Computed properties of YScSb2 (P-3m1)

The starting structure is a calculated one from the Alexandria database (agm003615738).

r2SCAN: meta-GGA DFT (our DFT code), gave the structure
PBEsol: plane-wave DFT (our DFT code), relaxed for itself
MACE-MPA-0: machine-learned potential, relaxed for itself

Computing times, on virtual CPUs of a shared Intel Xeon server
Method | k-points | One run
r2SCAN (our DFT code) | 9×9×5 | 55 s on 1 CPU
r2SCAN (VASP) | 9×9×5 | not given
PBEsol (our DFT code) | 9×9×5 | 58 s on 1 CPU
r2SCAN+SOC (our DFT code) | 9×9×5 | 2 min on 1 CPU
MVS (VASP) | 9×9×5 | not given
HSE06 (our DFT code) | 9×9×5 | 98 s on 4 CPUs
HSEsol (our DFT code) | 9×9×5 | 98 s on 4 CPUs
MACE-MPA-0 | n/a | under 1 s on 1 CPU
One run is the wall time to compute the 4-atom cell from scratch, at fixed geometry with those k-points, plus any analysis of its bands, orbitals and charges, which differs between methods.

The Fermi velocity is from interpolated bands, which at times puts it 10 to 20% too low. The density of states is a broadened average over interpolated bands, and can be 20% or more from the value at the Fermi level itself.

data_YScSb2
_symmetry_space_group_name_H-M 'P-3m1'
_symmetry_Int_Tables_number 164
_cell_length_a 4.256
_cell_length_b 4.256
_cell_length_c 7.227
_cell_angle_alpha 90
_cell_angle_beta 90
_cell_angle_gamma 120
loop_
_atom_site_label
_atom_site_fract_x
_atom_site_fract_y
_atom_site_fract_z
Sc1 0 0 0.5
Y1 0 0 0
Sb1 0.3333 0.6667 0.2651

Formation energy (eV/atom): r2SCAN gives −1.227, PBEsol gives −1.043, MACE-MPA-0 gives −1.004
Volume per atom (Å³): r2SCAN gives 28.33, PBEsol gives 27.20, MACE-MPA-0 gives 28.62
Bulk modulus (GPa): PBEsol gives 68, MACE-MPA-0 gives 55
Density of states at E_F (states/eV per atom): r2SCAN gives 0.17, PBEsol gives 0.23
Shear modulus (GPa): PBEsol gives 39, MACE-MPA-0 gives 34
Debye temperature from elasticity (K): PBEsol gives 285, MACE-MPA-0 gives 270
Highest phonon at Γ (cm⁻¹): PBEsol gives 252, MACE-MPA-0 gives 216
Mean Fermi velocity (10⁵ m/s): r2SCAN gives 4.9, PBEsol gives 5.1

It has no band gap in r2SCAN, and the states at the Fermi level are mainly Sc d and Y d. It has none in HSE06 or HSEsol either.

At 0 K, PBEsol finds no imaginary vibration at the zone centre.